Monoclinic Ca3Co3Cu5Sn4 from first principles

The starting structure is that of Ca3Cu8Sn4 (P63mc), with the Cu on one of its sites replaced by Co.

VASP relaxed the atoms and the lattice in PBE, with PBE PAW potentials (Ca_pv, Co, Cu, Sn_d), a 520 eV cutoff, Gaussian smearing of 0.1 eV and 4×4×4 k-points along the computed cell's own vectors. The spins are collinear and spin–orbit coupling is left out, so no moment has an orbital part. An atom's moment is the part within a sphere round it, so the atoms' moments needn't add up to the cell's. In a test, such moments on V to Ni lay typically 0.2 to 0.4 μB from measured ordered moments. In a test, a search of spin orders like the one below ended with antiparallel spins for three in four known antiferromagnets, and with parallel ones for seven in eight ferromagnets.

Computing times, on virtual CPUs of a shared Intel Xeon server
Method | k-points | Work | Runs | Total CPU time
PBE (VASP) | 4×4×4 | 1 cell of 30 atoms, relaxed | 10 | 44 h
A total includes any relaxation, mostly from another method's geometry, and further runs for band edges, spin states, other properties or references, whose cells and meshes can differ.

The relaxed crystal lies within 0.1 Å of the higher symmetry P63mc. In a test of crystals so near a higher symmetry, about one in twenty had stopped over 1 meV per atom short of its minimum. The PBE formation energy is against the pure elements, each relaxed by the same method, and has no fitted corrections. In a test on known compounds, such values lay typically 0.05 eV per atom from measured enthalpies, and over 0.18 in one case of ten. It doesn't show whether the crystal is stable against other compounds.

The crystal is monoclinic (Cc). Its 30-atom cell in JSON:
{"lattice_angstrom": [[9.0832, 0.0003, 0.0059], [-4.5413, 7.8664, 0.0059], [0.0049, 0.0086, 7.6427]], "species": ["Ca", "Ca", "Ca", "Ca", "Ca", "Ca", "Co", "Co", "Co", "Co", "Co", "Co", "Cu", "Cu", "Cu", "Cu", "Cu", "Cu", "Cu", "Cu", "Cu", "Cu", "Sn", "Sn", "Sn", "Sn", "Sn", "Sn", "Sn", "Sn"], "fractional": [[0.5249, 0.0492, 0.9999], [0.4752, 0.5241, 0.5], [0.0492, 0.5249, 0.4999], [0.5241, 0.4752, 0.0], [0.951, 0.4757, 0.9998], [0.4757, 0.951, 0.4998], [0.8371, 0.1624, 0.6596], [0.1629, 0.326, 0.1598], [0.8376, 0.6755, 0.6593], [0.326, 0.1629, 0.6598], [0.6755, 0.8376, 0.1593], [0.1624, 0.8371, 0.1596], [0.894, 0.1058, 0.9737], [0.0, 0.9999, 0.2173], [0.788, 0.8941, 0.4738], [0.1058, 0.894, 0.4737], [0.9999, 0.0, 0.7173], [0.6661, 0.3329, 0.3165], [0.1055, 0.2113, 0.4741], [0.2113, 0.1055, 0.9741], [0.8941, 0.788, 0.9738], [0.3329, 0.6661, 0.8165], [0.667, 0.3338, 0.6812], [0.3344, 0.1674, 0.2977], [0.8331, 0.1677, 0.2976], [0.1677, 0.8331, 0.7976], [0.665, 0.8324, 0.7977], [0.3338, 0.667, 0.1812], [0.8324, 0.665, 0.2977], [0.1674, 0.3344, 0.7977]]}

Spin moments in μB, in the same order of atoms:
PBE: 0.03 0.00 −0.03 0.00 −0.01 0.01 0.94 0.95 0.96 −0.95 −0.96 −0.94 0.00 0.00 0.01 0.00 0.00 0.00 0.00 0.00 −0.01 0.00 0.00 0.00 0.00 0.00 0.00 0.00 0.00 0.00

Property | Method and value
Net spin moment of the 30-atom cell | PBE gives 0.00 μB
Formation energy | PBE gives −0.199 eV/atom
Volume | PBE gives 18.20 Å³ per atom

In PBE the state given has antiparallel spins that cancel, and no gap or one of under 0.1 eV. Its spins started with sizes of 2.5 μB on Co. The crystal was first relaxed from a start with parallel spins, and two other patterns of signs were then tried at that geometry. The lower lay 6 meV per atom of Co below the first state, so it was relaxed in its turn and is the one given. The first had parallel spins, with a net moment of 4.79 μB for this cell. So small a difference leaves the true order open. The relaxation kept the symmetry of the atoms and their starting spins. Any distortions of under 0.02 Å were then averaged out. The crystal started in the space group P63mc and ended in Cc. That change may belong to this one state at 0 K, and need not be seen in a sample.